Relaxed structures: Mn2Fe3

Films of Mn2Fe3 with (010) faces were cut to different thicknesses. Each has the bulk's composition, and bare surfaces. Indices refer to the conventional cell of the ordered crystal (Fmmm). On the cubic axes of the simpler crystal in which Mn and Fe aren't told apart, (010) is of the type {110}. The in-plane lattice was held at the bulk's, and all atoms relaxed.

Mn2Fe3 (Fmmm), spin-polarized, relaxed in PBEsol:
{"group": "Fmmm", "cell": {"a": 2.759, "b": 3.908, "c": 19.868}, "sites": [["Fe", "4a", 0, 0, 0], ["Fe", "8i", 0, 0, 0.1998], ["Mn", "8i", 0, 0, 0.4]]}

The (010) surface of Mn2Fe3 (Fmmm), 3.9 Å film, spin-polarized, relaxed in PBEsol (doubtful):
10
Lattice="10.0295 -0.0017 0 -0.379 2.7327 0 0 0 14.9517" pbc="T T F"
Fe -0.189 1.366 6.431
Fe 5.884 0.816 6.465
Fe 3.766 1.915 6.465
Mn 1.976 0.274 6.677
Mn 7.674 2.457 6.677
Mn 7.864 1.091 8.275
Mn 1.787 1.64 8.275
Fe 0 0 8.52
Fe 3.956 0.549 8.487
Fe 5.695 2.182 8.487

The (010) surface of Mn2Fe3 (Fmmm), 5.9 Å film, spin-polarized, relaxed in PBEsol (doubtful):
15
Lattice="10.0295 -0.0017 0 -0.379 2.7327 0 0 0 16.9034" pbc="T T F"
Mn 1.949 0.27 6.526
Fe 5.883 0.816 6.492
Fe 3.767 1.915 6.492
Mn 7.701 2.461 6.526
Fe -0.189 1.366 6.576
Fe 0 0 8.452
Fe 3.941 0.547 8.452
Mn 7.843 1.088 8.452
Mn 1.808 1.643 8.452
Fe 5.709 2.184 8.452
Fe -0.189 1.366 10.327
Mn 1.949 0.27 10.378
Fe 5.883 0.816 10.412
Fe 3.767 1.915 10.412
Mn 7.701 2.461 10.378

The (010) surface of Mn2Fe3 (Fmmm), 7.8 Å film, spin-polarized, relaxed in PBEsol:
20
Lattice="10.0295 -0.0017 0 -0.379 2.7327 0 0 0 18.8551" pbc="T T F"
Mn 1.942 0.269 6.478
Fe 5.881 0.816 6.518
Fe 3.769 1.915 6.518
Mn 7.709 2.462 6.478
Fe -0.189 1.366 6.629
Fe 3.929 0.545 8.439
Fe 5.721 2.186 8.439
Fe 0 0 8.464
Mn 7.864 1.091 8.494
Mn 1.787 1.64 8.494
Mn 1.976 0.274 10.361
Fe 5.911 0.82 10.417
Fe -0.189 1.366 10.392
Fe 3.74 1.911 10.417
Mn 7.674 2.457 10.361
Fe 0 0 12.227
Fe 3.959 0.549 12.337
Fe 5.692 2.182 12.337
Mn 7.898 1.095 12.377
Mn 1.752 1.636 12.377
